Relaxed structures: CaY4Pt5

The outermost plane of Pt on both faces of a (101) film of CaY4Pt5 was replaced by Ni, Pd or Au. The film has 30 atoms in its cell. They relaxed, at the in-plane lattice that an earlier step gave it.

A (101) film of CaY4Pt5, about 10 Å thick ({510} on the underlying cubic axes), relaxed in PBEsol:
30
Lattice="17.6181 0 0 0 3.4539 0 0 0 22.4851" pbc="T T F"
Y 9.82 0 6.777
Pt 1.155 1.727 6.769
Y 13.322 0 7.342
Pt 4.691 1.727 7.31
Ca 16.848 0 7.887
Y 2.67 0 8.246
Pt 8.385 1.727 8.335
Pt 11.412 1.727 8.463
Y 6.145 0 8.918
Pt 14.603 1.727 9.127
Pt 0.813 1.727 9.834
Y 9.573 0 10.251
Pt 4.024 1.727 10.283
Y 12.866 0 10.734
Ca 16.264 0 11.243
Pt 7.455 1.727 11.243
Y 2.045 0 11.751
Y 5.338 0 12.234
Pt 10.886 1.727 12.202
Pt 14.097 1.727 12.652
Pt 0.308 1.727 13.358
Y 8.765 0 13.567
Pt 3.498 1.727 14.022
Pt 6.525 1.727 14.15
Y 12.24 0 14.239
Ca 15.68 0 14.598
Y 1.588 0 15.143
Pt 10.219 1.727 15.175
Y 5.09 0 15.708
Pt 13.755 1.727 15.716

A (101) film of CaY4Pt5, about 10 Å thick ({510} on the underlying cubic axes), with Ni for the outermost Pt, relaxed in PBEsol:
30
Lattice="17.6181 0 0 0 3.4539 0 0 0 21.9465" pbc="T T F"
Y 9.836 0 6.468
Ni 1.191 1.727 6.844
Pt 4.664 1.727 7.034
Y 13.329 0 7.061
Ca 16.814 0 7.667
Pt 8.383 1.727 8.015
Y 2.731 0 8.086
Pt 11.41 1.727 8.171
Y 6.161 0 8.637
Pt 14.584 1.727 8.875
Pt 0.812 1.727 9.537
Y 9.55 0 9.939
Pt 4.099 1.727 10.061
Y 12.857 0 10.453
Ca 16.264 0 10.973
Pt 7.455 1.727 10.973
Y 2.053 0 11.494
Pt 10.811 1.727 11.886
Y 5.36 0 12.007
Pt 14.098 1.727 12.41
Pt 0.326 1.727 13.072
Y 8.749 0 13.31
Pt 3.5 1.727 13.775
Y 12.179 0 13.86
Pt 6.527 1.727 13.932
Ca 15.714 0 14.28
Y 1.581 0 14.885
Pt 10.247 1.727 14.913
Ni 13.719 1.727 15.102
Y 5.074 0 15.478

A (101) film of CaY4Pt5, about 10 Å thick ({510} on the underlying cubic axes), with Pd for the outermost Pt, relaxed in PBEsol:
30
Lattice="17.6181 0 0 0 3.4539 0 0 0 21.9465" pbc="T T F"
Y 9.822 0 6.492
Pd 1.231 1.727 6.517
Y 13.328 0 7.037
Pt 4.619 1.727 7.042
Ca 16.842 0 7.63
Pt 8.38 1.727 8.043
Y 2.69 0 8.087
Pt 11.421 1.727 8.175
Y 6.143 0 8.626
Pt 14.599 1.727 8.832
Pt 0.804 1.727 9.56
Y 9.555 0 9.962
Pt 4.062 1.727 10.055
Y 12.868 0 10.427
Ca 16.264 0 10.973
Pt 7.455 1.727 10.973
Y 2.042 0 11.52
Pt 10.849 1.727 11.891
Y 5.355 0 11.985
Pt 14.106 1.727 12.387
Pt 0.311 1.727 13.115
Y 8.767 0 13.321
Pt 3.489 1.727 13.772
Y 12.22 0 13.859
Pt 6.531 1.727 13.904
Ca 15.686 0 14.316
Y 1.582 0 14.91
Pt 10.291 1.727 14.904
Pd 13.679 1.727 15.43
Y 5.088 0 15.455

A (101) film of CaY4Pt5, about 10 Å thick ({510} on the underlying cubic axes), with Au for the outermost Pt, relaxed in PBEsol:
30
Lattice="17.6181 0 0 0 3.4539 0 0 0 21.9465" pbc="T T F"
Au 1.334 1.727 6.201
Y 9.82 0 6.464
Y 13.349 0 7.006
Pt 4.533 1.727 7.078
Ca 16.878 0 7.624
Pt 8.351 1.727 8.016
Y 2.644 0 8.142
Pt 11.413 1.727 8.134
Y 6.117 0 8.645
Pt 14.649 1.727 8.787
Pt 0.799 1.727 9.67
Y 9.539 0 9.926
Pt 4.034 1.727 10.085
Y 12.85 0 10.355
Ca 16.264 0 10.973
Pt 7.455 1.727 10.973
Y 2.06 0 11.591
Pt 10.876 1.727 11.862
Y 5.371 0 12.02
Pt 14.111 1.727 12.277
Pt 0.261 1.727 13.159
Y 8.793 0 13.302
Y 12.266 0 13.804
Pt 3.497 1.727 13.813
Pt 6.559 1.727 13.931
Ca 15.65 0 14.323
Y 1.561 0 14.941
Pt 10.377 1.727 14.869
Y 5.09 0 15.483
Au 13.576 1.727 15.746
